Computed properties of Y2Pd4SnSi3 (Amm2)

This crystal was derived from YMn2Si2 (I4/mmm) by replacing 25% of the Si by Sn in an ordered pattern, then replacing Mn by Pd.

r2SCAN: meta-GGA DFT (our DFT code), gave the structure
HSE06: hybrid DFT (our DFT code), relaxed for itself
PBEsol: plane-wave DFT (our DFT code), relaxed for itself
PET-OMat-S: machine-learned potential, relaxed for itself

Computing times, on virtual CPUs of a shared AMD EPYC server
Method | k-points | One run
r2SCAN (our DFT code) | 6×7×7 | 2.5 min on 1 CPU
PBEsol (our DFT code) | 6×7×7 | 99 s on 1 CPU
r2SCAN (our DFT code, second run) | 6×7×7 | 98 s on 1 CPU
MS-B86bl (VASP) | 6×7×7 | not given
HSE06 (our DFT code) | 6×7×7 | 80 s on 8 CPUs
PET-OMat-S | n/a | under 1 s on 1 CPU
One run is the wall time to compute the 10-atom cell from scratch, at fixed geometry with those k-points, plus any analysis of its bands, orbitals and charges, which differs between methods.

HSE06 tends to make a metal's bands too wide and its moments too large, so a GGA is often nearer to measurement. The density of states is a broadened average over interpolated bands, and can be 20% or more from the value at the Fermi level itself.

The crystal is orthorhombic, Amm2 (No. 38), with a = 6.111 Å, b = 5.955 Å, c = 10.008 Å. Its sites are Sn 2a (0, 0, 0.6155); Si 2b (1/2, 0, 0.1194), 2b (1/2, 0, 0.8854), 2a (0, 0, 0.3592); Pd 8f (0.267, 0.243, 0.2564); Y 2a (0, 0, 0.9962), 2b (1/2, 0, 0.4987).

Property | Method and value
Formation energy (eV/atom) | r2SCAN gives −0.898, HSE06 gives −1.001, PBEsol gives −0.921, PET-OMat-S gives −0.855
Volume per atom (Å³) | r2SCAN gives 18.21, HSE06 gives 18.17, PBEsol gives 17.84, PET-OMat-S gives 18.49
Bulk modulus (GPa) | PBEsol gives 131, PET-OMat-S gives 114
Density of states at E_F (states/eV per atom) | r2SCAN gives 0.41, HSE06 gives 0.33, PBEsol gives 0.45
Shear modulus (GPa) | PBEsol gives 41, PET-OMat-S gives 34
Debye temperature from elasticity (K) | PBEsol gives 299, PET-OMat-S gives 276

It has no band gap in r2SCAN. It has none in HSE06 either.

At 0 K, r2SCAN finds no imaginary vibration at the zone centre, though PET-OMat-S finds it unstable, with imaginary vibration in a supercell of 80 atoms (down to 29i cm⁻¹).